Relaxed structures: In3GaNAs3

Films of In3GaNAs3 with (010) faces were cut to different thicknesses. Each has the bulk's composition, and bare surfaces. Indices refer to the conventional cell of the ordered crystal (Cm). The in-plane lattice was held at the bulk's, and all atoms relaxed.

In3GaNAs3 (Cm), relaxed in r2SCAN:
{"group": "Cm", "cell": {"a": 13.398, "b": 4.046, "c": 7.013, "beta": 99.82}, "sites": [["As", "2a", 0.2553, 0, 0.7694], ["As", "2a", 0.4911, 0.5, 0.016], ["As", "2a", 0.4988, 0, 0.4824], ["Ga", "2a", 0.3033, 0.5, 0.9799], ["In", "2a", 0.0566, 0, 0.6959], ["In", "2a", 0.089, 0.5, 0.1837], ["In", "2a", 0.3016, 0, 0.3913], ["N", "2a", 0.2543, 0.5, 0.2314]]}

In3GaNAs3 (Cm), relaxed in PBEsol:
{"group": "Cm", "cell": {"a": 13.375, "b": 4.025, "c": 6.989, "beta": 99.85}, "sites": [["As", "2a", 0.2559, 0, 0.7684], ["As", "2a", 0.4904, 0.5, 0.0166], ["As", "2a", 0.4986, 0, 0.4814], ["Ga", "2a", 0.3026, 0.5, 0.98], ["In", "2a", 0.0571, 0, 0.6968], ["In", "2a", 0.0897, 0.5, 0.1839], ["In", "2a", 0.3012, 0, 0.3905], ["N", "2a", 0.2545, 0.5, 0.2325]]}

The (010) surface of In3GaNAs3 (Cm), 4.0 Å film, relaxed in r2SCAN:
16
Lattice="7.0112 0.0053 0 -2.2976 13.2006 0 0 0 15.0153" pbc="T T F"
As 1.27 3.452 5.89
As 1.435 12.991 6.002
As -1.066 7.126 6.223
In 3.439 2.278 6.78
In 0.996 5.764 7.081
Ga -0.345 2.514 7.414
In 3.424 12.025 7.407
N 3.868 9.977 7.45
N 5.017 3.377 7.565
In 4.572 5.425 7.608
Ga -1.494 9.115 7.601
In -0.153 12.365 7.935
In 2.29 8.878 8.235
As 0.083 0.526 8.793
As 2.584 6.39 9.014
As 0.121 10.052 9.125

The (010) surface of In3GaNAs3 (Cm), 4.0 Å film, relaxed in PBEsol:
16
Lattice="6.9885 0.0017 0 -2.2969 13.1782 0 0 0 15.0153" pbc="T T F"
As 1.265 3.453 5.902
As 1.437 12.982 5.983
As -1.057 7.101 6.215
In 3.418 2.27 6.812
In 0.99 5.749 7.117
Ga -0.347 2.507 7.428
N 3.842 9.956 7.412
In 3.404 12.003 7.406
N 4.991 3.367 7.603
In 4.552 5.414 7.609
Ga -1.496 9.096 7.588
In -0.159 12.339 7.898
In 2.269 8.859 8.203
As 0.091 0.512 8.8
As 2.585 6.393 9.033
As 0.117 10.042 9.113

The (010) surface of In3GaNAs3 (Cm), 6.0 Å film, relaxed in r2SCAN:
24
Lattice="7.0112 0.0053 0 -2.2976 13.2006 0 0 0 17.0297" pbc="T T F"
As 5.533 6.712 6.12
As 1.355 13.199 6.069
As 1.1 3.178 6.313
In 0.855 5.73 6.66
In 3.573 12.019 6.747
N 3.823 9.949 6.804
In 3.626 2.491 6.926
Ga 5.419 9.025 6.902
As 0.163 0.264 8.513
Ga -0.114 2.754 8.515
N 4.949 3.343 8.515
In 4.851 5.589 8.515
As 2.447 6.641 8.515
In 2.66 9.24 8.515
As 0.095 9.96 8.515
In 0.347 12.606 8.517
In 3.625 2.491 10.105
Ga 5.418 9.027 10.127
N 3.822 9.951 10.225
In 3.571 12.021 10.28
In 0.854 5.731 10.37
As 1.099 3.178 10.716
As 5.532 6.713 10.909
As 1.356 13.201 10.965

The (010) surface of In3GaNAs3 (Cm), 6.0 Å film, relaxed in PBEsol:
24
Lattice="6.9885 0.0017 0 -2.2969 13.1782 0 0 0 17.0297" pbc="T T F"
As 5.499 6.688 6.126
As 1.344 13.178 6.068
As 1.089 3.158 6.313
In 0.839 5.71 6.684
N 3.797 9.929 6.79
In 3.556 12.001 6.769
In 3.608 2.483 6.94
Ga 5.396 9.003 6.917
As 0.176 0.278 8.515
Ga -0.111 2.766 8.515
N 4.931 3.336 8.514
In 4.844 5.573 8.515
As 2.446 6.631 8.515
In 2.654 9.23 8.515
As 0.098 9.957 8.515
In 0.363 12.601 8.514
In 3.608 2.483 10.089
Ga 5.396 9.003 10.113
N 3.797 9.929 10.24
In 0.84 5.709 10.346
In 3.556 12 10.261
As 1.09 3.158 10.716
As 5.499 6.687 10.904
As 1.344 13.177 10.961

The (010) surface of In3GaNAs3 (Cm), 8.1 Å film, relaxed in r2SCAN:
32
Lattice="7.0112 0.0053 0 -2.2976 13.2006 0 0 0 19.0441" pbc="T T F"
As 3.612 0.006 5.897
As 5.615 6.742 6.022
As 1.106 3.227 6.333
In 0.884 5.785 6.815
In 3.409 11.988 6.852
In 3.558 2.402 7.03
Ga 5.409 8.966 7.023
N 3.828 9.946 7.035
In 0.11 12.486 8.157
In 4.867 5.537 8.312
Ga -0.195 2.7 8.398
N 4.924 3.322 8.463
As 0.01 0.205 8.576
As 0.039 9.902 8.577
As 2.507 6.624 8.653
In 2.678 9.239 8.673
As 3.656 0.024 10.391
In 3.827 2.639 10.371
As 1.188 3.301 10.467
As -1.139 6.805 10.468
Ga -1.344 9.3 10.645
N 3.776 9.922 10.581
In 3.718 12.137 10.732
In 1.259 5.885 10.887
Ga 6.558 2.366 12.021
N 4.977 3.345 12.009
In 2.409 9.003 12.014
In 4.558 5.387 12.192
In -0.264 12.385 12.229
As -0.043 9.827 12.711
As 6.764 0.142 13.022
As 2.463 6.606 13.147

The (010) surface of In3GaNAs3 (Cm), 8.1 Å film, relaxed in PBEsol:
32
Lattice="6.9885 0.0017 0 -2.2969 13.1782 0 0 0 19.0441" pbc="T T F"
As 3.607 0.01 5.893
As 5.59 6.714 6.023
As 1.101 3.215 6.345
In 0.871 5.769 6.859
In 3.389 11.973 6.889
Ga 5.383 8.937 7.036
N 3.802 9.926 7.028
In 3.537 2.384 7.06
In 0.105 12.467 8.141
In 4.851 5.518 8.307
Ga -0.194 2.707 8.41
N 4.905 3.315 8.472
As 0.017 0.215 8.602
As 0.039 9.889 8.578
As 2.505 6.613 8.678
In 2.667 9.227 8.677
As 3.653 0.024 10.366
In 3.815 2.638 10.367
As -1.132 6.804 10.442
As 1.188 3.3 10.466
Ga -1.343 9.296 10.633
N 3.757 9.904 10.572
In 3.703 12.107 10.737
In 1.253 5.878 10.903
Ga 6.532 2.348 12.008
N 4.95 3.337 12.016
In 2.389 8.973 11.983
In 4.537 5.384 12.155
In -0.278 12.358 12.186
As -0.048 9.803 12.699
As 6.739 0.125 13.021
As 2.459 6.599 13.151

The (010) surface of In3GaNAs3 (Cm), 10.1 Å film, relaxed in r2SCAN:
40
Lattice="7.0112 0.0053 0 -2.2976 13.2006 0 0 0 21.0585" pbc="T T F"
As 3.578 0.016 5.977
As 5.522 6.712 6.026
As 1.091 3.171 6.375
In 0.815 5.739 6.666
In 3.403 11.955 6.782
Ga 5.371 8.954 7.001
N 3.797 9.924 7.026
In 3.545 2.394 7.147
In 0.158 12.514 8.298
As 0.032 0.208 8.434
In 4.811 5.532 8.355
As 2.455 6.647 8.428
Ga -0.18 2.69 8.479
As 0.04 9.896 8.55
N 4.923 3.321 8.606
In 2.665 9.234 8.712
As 3.701 0.038 10.529
In 3.942 2.682 10.529
As 1.147 3.241 10.529
In 1.148 5.847 10.529
As 5.724 6.747 10.529
Ga -1.38 9.268 10.529
N 3.773 9.928 10.529
In 3.801 12.136 10.529
In 2.665 9.234 12.347
N 4.923 3.321 12.452
As 0.04 9.896 12.509
As 0.032 0.208 12.624
Ga -0.18 2.69 12.58
As 2.455 6.647 12.63
In 4.811 5.532 12.704
In 0.158 12.514 12.76
In 3.545 2.394 13.911
N 3.797 9.924 14.032
Ga 5.371 8.954 14.058
In 3.403 11.955 14.277
In 0.815 5.739 14.392
As 1.091 3.171 14.684
As 5.522 6.712 15.032
As 3.578 0.016 15.082

The (010) surface of In3GaNAs3 (Cm), 10.1 Å film, relaxed in PBEsol:
40
Lattice="6.9885 0.0017 0 -2.2969 13.1782 0 0 0 21.0585" pbc="T T F"
As 3.564 0.02 5.988
As 5.487 6.684 6.038
As 1.09 3.152 6.386
In 0.797 5.717 6.698
In 3.378 11.934 6.813
Ga 5.345 8.926 7.02
N 3.767 9.9 7.023
In 3.53 2.38 7.182
In 0.156 12.501 8.306
As 0.034 0.218 8.446
In 4.8 5.517 8.366
As 2.451 6.635 8.436
Ga -0.177 2.697 8.489
N 4.909 3.317 8.618
As 0.041 9.885 8.555
In 2.653 9.219 8.722
As 3.697 0.039 10.529
In 3.932 2.679 10.529
As 1.155 3.229 10.529
In 1.139 5.834 10.529
As 5.699 6.742 10.529
Ga -1.377 9.261 10.529
N 3.755 9.912 10.529
In 3.787 12.109 10.529
In 2.653 9.219 12.337
N 4.909 3.317 12.44
As 0.041 9.885 12.503
As 0.034 0.218 12.613
Ga -0.177 2.697 12.57
As 2.451 6.635 12.623
In 4.8 5.517 12.693
In 0.156 12.501 12.753
In 3.53 2.38 13.876
Ga 5.345 8.926 14.038
N 3.767 9.9 14.035
In 3.378 11.934 14.246
In 0.798 5.717 14.36
As 1.09 3.151 14.672
As 5.487 6.684 15.02
As 3.564 0.02 15.07
